Computed properties of NbWRuN3 (P-6)

NbWRuN3 was derived from NbWMoN3 (P-6; itself made from NbN by substitution) by replacing Mo by Ru.

r2SCAN: meta-GGA DFT (our DFT code), gave the structure
PBEsol: plane-wave DFT (our DFT code), relaxed for itself

Computing times, on virtual CPUs of a shared Intel Xeon (Granite Rapids) server
Method | k-points | One run
r2SCAN (our DFT code) | 8×8×12 | 76 s on 1 CPU
r2SCAN (VASP) | 8×8×12 | not given
PBEsol (our DFT code) | 8×8×12 | 46 s on 1 CPU
r2SCAN+SOC (our DFT code) | 8×8×12 | 2.6 min on 2 CPUs
HSE06 (our DFT code) | 5×5×7 | 2.9 min on 1 CPU
One run is the wall time to compute the 6-atom cell from scratch, at fixed geometry with those k-points, plus any analysis of its bands, orbitals and charges, which differs between methods.

A machine-learned potential finds that this structure, once disturbed, distorts and gains at least 137 meV per atom. The plasma energy is the unscreened one, from the bands' slopes on the Fermi surface, which was sampled on a fine grid of its own, and not on the k-mesh. It is not the plasmon's energy, which is shifted by transitions between bands. Among metals that have been measured, Drude fits to optical data mostly come within 10% of such values for simple and noble metals. They are up to about 40% lower for transition metals and their compounds, and lower still for strongly correlated ones. The mean over directions is a root mean square. Spin-orbit coupling can matter with W: in tests on metals with 5d elements, it lowered the plasma energy by 5% typically and 17% at most. The product ρλ of resistivity and mean free path follows from the Fermi surface alone, which was sampled on a fine grid of its own, and not on the k-mesh. It assumes one mean free path λ for all electrons, and gives neither ρ nor λ by itself. The smaller it is, the less resistivity a thin film's or wire's surfaces add. As a guide to real films it is rough: among metals that have been measured, fits to resistivity against thickness match it for some, and are larger for most, at times tenfold. The mean over directions is a harmonic one. Spin-orbit coupling can matter with W: in tests on W and Pt, it raised ρλ by 10 to 25%.

Property | r2SCAN | PBEsol
Formation energy (eV/atom) | −0.355 | −0.422
Volume per atom (Å³) | 10.33 | 10.16
Drude plasma energy (mean over directions), in eV | n/a | 3.35
Resistivity times mean free path, ρλ (mean over directions), in 10⁻¹⁶ Ω m² | n/a | 16.2

It has no band gap in r2SCAN.

At 0 K, PBEsol finds it unstable, with imaginary vibration at the zone centre (down to 198i cm⁻¹).

Hexagonal, P-6 (No. 174), with a = 5.006 Å, c = 2.856 Å
N 3j (0.3417, 0.0269, 0)
Nb 1b (0, 0, 1/2)
Ru 1d (1/3, 2/3, 1/2)
W 1f (2/3, 1/3, 1/2)